Relaxed structures: CoNiCuAl3

In CoNiCuAl3, every Co atom was replaced by Ru or Rh. Each began in the structure of CoNiCuAl3, and the atoms and the lattice relaxed within its symmetry.

CoNiCuAl3 (Amm2), relaxed in AM05 (VASP):
{"group": "Amm2", "cell": {"a": 2.856, "b": 4.077, "c": 12.286}, "sites": [["Al", "2b", 0.5, 0, 0.1681], ["Al", "2b", 0.5, 0, 0.4942], ["Al", "2b", 0.5, 0, 0.8377], ["Co", "2a", 0, 0, 0.3317], ["Cu", "2a", 0, 0, 0.6671], ["Ni", "2a", 0, 0, 0.0012]]}

CoNiCuAl3 (Amm2), relaxed in LDA (SIESTA):
{"group": "Amm2", "cell": {"a": 2.826, "b": 4.038, "c": 12.168}, "sites": [["Al", "2b", 0.5, 0, 0.1681], ["Al", "2b", 0.5, 0, 0.4941], ["Al", "2b", 0.5, 0, 0.8379], ["Co", "2a", 0, 0, 0.3314], ["Cu", "2a", 0, 0, 0.6668], ["Ni", "2a", 0, 0, 0.0017]]}

RuNiCuAl3 (Amm2), relaxed in PBEsol (GPAW):
{"group": "Amm2", "cell": {"a": 3.001, "b": 4.095, "c": 12.375}, "sites": [["Al", "2b", 0.5, 0, 0.1632], ["Al", "2b", 0.5, 0, 0.4978], ["Al", "2b", 0.5, 0, 0.8393], ["Cu", "2a", 0, 0, 0.6667], ["Ni", "2a", 0, 0, 0.0024], ["Ru", "2a", 0, 0, 0.3305]]}

RuNiCuAl3 (Amm2), relaxed in AM05 (VASP):
{"group": "Amm2", "cell": {"a": 2.994, "b": 4.088, "c": 12.351}, "sites": [["Al", "2b", 0.5, 0, 0.1634], ["Al", "2b", 0.5, 0, 0.4978], ["Al", "2b", 0.5, 0, 0.8391], ["Cu", "2a", 0, 0, 0.6669], ["Ni", "2a", 0, 0, 0.0022], ["Ru", "2a", 0, 0, 0.3305]]}

RuNiCuAl3 (Amm2), relaxed in LDA (SIESTA):
{"group": "Amm2", "cell": {"a": 2.977, "b": 4.05, "c": 12.232}, "sites": [["Al", "2b", 0.5, 0, 0.1628], ["Al", "2b", 0.5, 0, 0.4983], ["Al", "2b", 0.5, 0, 0.8392], ["Cu", "2a", 0, 0, 0.6663], ["Ni", "2a", 0, 0, 0.0029], ["Ru", "2a", 0, 0, 0.3305]]}

RhNiCuAl3 (Amm2), relaxed in PBEsol (GPAW):
{"group": "Amm2", "cell": {"a": 2.926, "b": 4.156, "c": 12.542}, "sites": [["Al", "2b", 0.5, 0, 0.1605], ["Al", "2b", 0.5, 0, 0.5006], ["Al", "2b", 0.5, 0, 0.8395], ["Cu", "2a", 0, 0, 0.6691], ["Ni", "2a", 0, 0, 0.9997], ["Rh", "2a", 0, 0, 0.3306]]}

RhNiCuAl3 (Amm2), relaxed in AM05 (VASP):
{"group": "Amm2", "cell": {"a": 2.918, "b": 4.146, "c": 12.511}, "sites": [["Al", "2b", 0.5, 0, 0.1607], ["Al", "2b", 0.5, 0, 0.5005], ["Al", "2b", 0.5, 0, 0.8392], ["Cu", "2a", 0, 0, 0.6694], ["Ni", "2a", 0, 0, 0.9994], ["Rh", "2a", 0, 0, 0.3307]]}

RhNiCuAl3 (Amm2), relaxed in LDA (SIESTA):
{"group": "Amm2", "cell": {"a": 2.896, "b": 4.113, "c": 12.403}, "sites": [["Al", "2b", 0.5, 0, 0.1601], ["Al", "2b", 0.5, 0, 0.5009], ["Al", "2b", 0.5, 0, 0.8395], ["Cu", "2a", 0, 0, 0.6693], ["Ni", "2a", 0, 0, 0.9998], ["Rh", "2a", 0, 0, 0.3304]]}
